Crystal record: TaNi6Ge3Si3 (P-6m2)

TaNi6Ge3Si3 was derived from HfCo6Ge3Si3 (P-6m2; itself made from HfCo6Ge6 by substitution) by replacing Co by Ni, then replacing Hf by Ta.

Method
VASP relaxed the cell in PBEsol, with PBE PAW potentials (Si, Ni, Ge_d, Ta_pv), a 500 eV cutoff, Gaussian smearing of 0.1 eV. A copy was also relaxed with the machine-learned potential PET-OMat-S.

Computing times, on virtual CPUs of a shared server
Method | k-points | One run
PBEsol (VASP) | 7×7×4 | not given
SCAN (GPAW) | 7×7×4 | 4.7 min on 8 CPUs
PET-OMat-S | n/a | under 1 s on 1 CPU
One run is the wall time to compute the 13-atom cell from scratch, at fixed geometry with those k-points, plus any analysis of its bands, orbitals and charges, which differs between methods.

A machine-learned potential finds that this structure, once disturbed, distorts and gains at least 7 meV per atom. The density of states is a broadened average over interpolated bands, and can be 20% or more from the value at the Fermi level itself. The orbitals' densities at the program's own Fermi level add up to more than the PBEsol density of states. Two such values in three are over 10% too low, and some by half. The properties listed below are for a state with no moment on Ni. A review of the runs doubts the density of states, as the average over energy may be far from the value at the Fermi level itself, and can even change the other way.

Structure
The crystal is hexagonal (P-6m2). Its primitive cell in fractional coordinates:
a, b, c = 4.912, 4.912, 7.642 Å; α, β, γ = 90°, 90°, 120°
Si 0.3333 0.6667 0
Si 0 0 0.6618
Si 0 0 0.3382
Ni 0.4989 0.5011 0.7528
Ni 0.4989 0.9979 0.7528
Ni 0.0021 0.5011 0.7528
Ni 0.4989 0.5011 0.2472
Ni 0.4989 0.9979 0.2472
Ni 0.0021 0.5011 0.2472
Ge 0.6667 0.3333 0
Ge 0.6667 0.3333 0.5
Ge 0.3333 0.6667 0.5
Ta 0 0 0

Properties
Formation energy (eV/atom): PBEsol gives −0.433, PET-OMat-S gives −0.316
Volume per atom (Å³): PBEsol gives 12.28, PET-OMat-S gives 12.73
Bulk modulus (GPa): PET-OMat-S gives 164
Density of states within 0.4 eV of E_F (states/eV per atom): PBEsol gives 0.53

It has no band gap in PBEsol, and the states at the Fermi level are mainly Ni d.

Stability
At 0 K, PET-OMat-S finds it unstable, with imaginary vibration at the zone centre (down to 94i cm⁻¹).